Relaxed structures: TiCl3

The amount of Pb in a sheet of TiCl3 was varied, by putting it in place of one Ti atom in cells of 32 and 16 atoms. In each cell the atoms and the in-plane lattice relaxed.

A sheet of TiCl3, spin-polarized, relaxed in PBE (GPAW):
8
Lattice="6.0782 0 0 -3.0391 5.2639 0 0 0 15.8092" pbc="T T F"
Cl 2.13 0 6.495
Cl -1.065 1.845 6.495
Cl 1.974 3.419 6.495
Ti 3.039 1.755 7.905
Ti 0 3.509 7.905
Cl 3.948 0 9.314
Cl 1.065 1.845 9.314
Cl -1.974 3.419 9.314

Pb substituting for Ti in a sheet of TiCl3, 12.5% Pb, spin-polarized, relaxed in PBE (GPAW):
32
Lattice="12.5615 0 0 -6.2807 10.8785 0 0 0 15.8092" pbc="T T F"
Cl 5.539 2.122 6.429
Cl 1.674 3.736 6.429
Cl -4.072 10.46 6.429
Cl 8.594 0.036 6.546
Cl 11.405 1.99 6.519
Cl 8.45 3.617 6.484
Cl 5.442 5.446 6.519
Cl -1.077 5.509 6.484
Cl 8.328 7.192 6.484
Cl 1.953 7.425 6.546
Cl -1.145 8.881 6.519
Cl 5.155 8.857 6.546
Pb 3.14 1.813 7.905
Ti 9.421 1.933 7.905
Ti -0.166 3.722 7.905
Ti 6.447 3.722 7.905
Ti -0.104 7.192 7.905
Ti 6.385 7.192 7.905
Ti -3.14 8.874 7.905
Ti 3.14 9.065 7.905
Cl 10.248 0.036 9.264
Cl 7.438 1.99 9.29
Cl 10.392 3.617 9.325
Cl 0.838 5.446 9.29
Cl 7.357 5.509 9.325
Cl -2.048 7.192 9.325
Cl 4.328 7.425 9.264
Cl 1.126 8.857 9.264
Cl 7.426 8.881 9.29
Cl 0.742 2.122 9.38
Cl 4.607 3.736 9.38
Cl -2.208 10.46 9.38

Pb substituting for Ti in a sheet of TiCl3, 25% Pb, spin-polarized, relaxed in PBE (GPAW):
16
Lattice="0 11.6398 0 -6.3712 0 0 0 0 15.8092" pbc="T T F"
Cl -0.853 2.508 6.425
Cl -0.896 5.909 6.427
Cl -3.972 11.135 6.408
Cl -4.409 4.156 6.594
Cl -4.383 7.785 6.577
Cl -1.187 9.293 6.571
Pb -3.186 1.916 7.905
Ti 0 4.182 7.905
Ti 0 7.551 7.905
Ti -3.186 9.538 7.905
Cl -1.963 4.156 9.215
Cl -1.989 7.785 9.232
Cl -5.185 9.293 9.239
Cl -5.518 2.508 9.384
Cl -5.475 5.909 9.382
Cl -2.4 11.135 9.401
